Relaxed structures: Cu2CdGeSe2Te2

In Cu2CdGeSe2Te2, every Cu atom was replaced by Li or Au. Each began in the structure of Cu2CdGeSe2Te2, and the atoms and the lattice relaxed within its symmetry.

Li2CdGeSe2Te2 (Fmm2), relaxed in PBEsol (GPAW):
{"group": "Fmm2", "cell": {"a": 8.311, "b": 8.674, "c": 12.015}, "sites": [["Cd", "4a", 0, 0, 0.2294], ["Ge", "4a", 0, 0, 0.7324], ["Li", "8b", 0.25, 0.25, 0.0061], ["Se", "8d", 0.227, 0, 0.6088], ["Te", "8c", 0, 0.2354, 0.8627]]}

Au2CdGeSe2Te2 (Fmm2), unstable to distortion according to a learned potential, relaxed in PBEsol (GPAW):
{"group": "Fmm2", "cell": {"a": 8.641, "b": 8.722, "c": 11.973}, "sites": [["Au", "8b", 0.25, 0.25, 0.4983], ["Cd", "4a", 0, 0, 0.2292], ["Ge", "4a", 0, 0, 0.7327], ["Se", "8d", 0.2314, 0, 0.6132], ["Te", "8c", 0, 0.2386, 0.866]]}
